Relaxed structures: Li3NbS4

In Li3NbS4, one Li atom in 12 was replaced by Cu or Ag. All runs used one cell of 32 atoms, in which the atoms and the lattice relaxed.

Li3NbS4 (P-43m), relaxed in optB88-vdW (SIESTA):
{"group": "P-43m", "cell": {"a": 6.039}, "sites": [["Li", "3d", 0, 0, 0.5], ["Nb", "1a", 0, 0, 0], ["S", "4e", 0.2196, 0.2196, 0.7804]]}

Cu substituting for Li in Li3NbS4 (P-43m), 1 in 12, relaxed in r2SCAN (our DFT code) (doubtful):
{"group": "I-42m", "cell": {"a": 12.126, "c": 11.779}, "sites": [["Cu", "2a", 0, 0, 0], ["Li", "2b", 0, 0, 0.5], ["Li", "4c", 0, 0.5, 0], ["Li", "16j", 0.0001, 0.2498, 0.759], ["Nb", "4d", 0, 0.5, 0.25], ["Nb", "4e", 0, 0, 0.2369], ["S", "8i", 0.1078, 0.1078, 0.6505], ["S", "8i", 0.108, 0.108, 0.1231], ["S", "16j", 0.1061, 0.3888, 0.3603]]}

Cu substituting for Li in Li3NbS4 (P-43m), 1 in 12, relaxed in PBEsol (VASP):
{"group": "I-42m", "cell": {"a": 12.016, "c": 11.67}, "sites": [["Cu", "2a", 0, 0, 0], ["Li", "2b", 0, 0, 0.5], ["Li", "4c", 0, 0.5, 0], ["Li", "16j", 0.0002, 0.2498, 0.2405], ["Nb", "4d", 0, 0.5, 0.25], ["Nb", "4e", 0, 0, 0.2367], ["S", "8i", 0.1084, 0.1084, 0.6501], ["S", "8i", 0.1085, 0.1085, 0.1217], ["S", "16j", 0.1065, 0.3878, 0.3609]]}

Cu substituting for Li in Li3NbS4 (P-43m), 1 in 12, relaxed in LDA (our DFT code):
{"group": "I-42m", "cell": {"a": 11.734, "c": 11.429}, "sites": [["Cu", "2a", 0, 0, 0], ["Li", "2b", 0, 0, 0.5], ["Li", "4c", 0, 0.5, 0], ["Li", "16j", 0.0009, 0.2497, 0.241], ["Nb", "4d", 0, 0.5, 0.25], ["Nb", "4e", 0, 0, 0.2381], ["S", "8i", 0.1105, 0.1105, 0.1208], ["S", "8i", 0.1106, 0.1106, 0.6471], ["S", "16j", 0.1089, 0.3861, 0.3628]]}

Cu substituting for Li in Li3NbS4 (P-43m), 1 in 12, relaxed in optB88-vdW (SIESTA):
{"group": "I-42m", "cell": {"a": 12.067, "c": 11.775}, "sites": [["Cu", "2a", 0, 0, 0], ["Li", "2b", 0, 0, 0.5], ["Li", "4c", 0, 0.5, 0], ["Li", "16j", 0.0005, 0.2498, 0.2416], ["Nb", "4d", 0, 0.5, 0.25], ["Nb", "4e", 0, 0, 0.2384], ["S", "8i", 0.1094, 0.1094, 0.6479], ["S", "8i", 0.1106, 0.1106, 0.1246], ["S", "16j", 0.1079, 0.3871, 0.3616]]}

Ag substituting for Li in Li3NbS4 (P-43m), 1 in 12, relaxed in r2SCAN (our DFT code) (doubtful):
{"group": "I-42m", "cell": {"a": 12.149, "c": 12.055}, "sites": [["Ag", "2a", 0, 0, 0], ["Li", "2b", 0, 0, 0.5], ["Li", "4c", 0, 0.5, 0], ["Li", "16j", 0.0001, 0.2504, 0.2503], ["Nb", "4d", 0, 0.5, 0.25], ["Nb", "4e", 0, 0, 0.2461], ["S", "8i", 0.1075, 0.1075, 0.644], ["S", "8i", 0.1119, 0.1119, 0.1428], ["S", "16j", 0.108, 0.3919, 0.8587]]}

Ag substituting for Li in Li3NbS4 (P-43m), 1 in 12, relaxed in PBEsol (VASP):
{"group": "I-42m", "cell": {"a": 12.039, "c": 11.906}, "sites": [["Ag", "2a", 0, 0, 0], ["Li", "2b", 0, 0, 0.5], ["Li", "4c", 0, 0.5, 0], ["Li", "16j", 0.0001, 0.2503, 0.2491], ["Nb", "4d", 0, 0.5, 0.25], ["Nb", "4e", 0, 0, 0.2448], ["S", "8i", 0.1081, 0.1081, 0.6443], ["S", "8i", 0.1123, 0.1123, 0.1396], ["S", "16j", 0.1084, 0.3908, 0.3595]]}

Ag substituting for Li in Li3NbS4 (P-43m), 1 in 12, relaxed in LDA (our DFT code):
{"group": "I-42m", "cell": {"a": 11.759, "c": 11.659}, "sites": [["Ag", "2a", 0, 0, 0], ["Li", "2b", 0, 0, 0.5], ["Li", "4c", 0, 0.5, 0], ["Li", "16j", 0, 0.2503, 0.2497], ["Nb", "4d", 0, 0.5, 0.25], ["Nb", "4e", 0, 0, 0.2457], ["S", "8i", 0.1103, 0.1103, 0.6416], ["S", "8i", 0.1145, 0.1145, 0.1388], ["S", "16j", 0.1106, 0.389, 0.3614]]}

Ag substituting for Li in Li3NbS4 (P-43m), 1 in 12, relaxed in optB88-vdW (SIESTA):
{"group": "I-42m", "cell": {"a": 12.092, "c": 12.019}, "sites": [["Ag", "2a", 0, 0, 0], ["Li", "2b", 0, 0, 0.5], ["Li", "4c", 0, 0.5, 0], ["Li", "16j", 0.0001, 0.2506, 0.748], ["Nb", "4d", 0, 0.5, 0.25], ["Nb", "4e", 0, 0, 0.247], ["S", "8i", 0.1091, 0.1091, 0.6414], ["S", "8i", 0.1142, 0.1142, 0.1432], ["S", "16j", 0.1093, 0.3898, 0.8602]]}
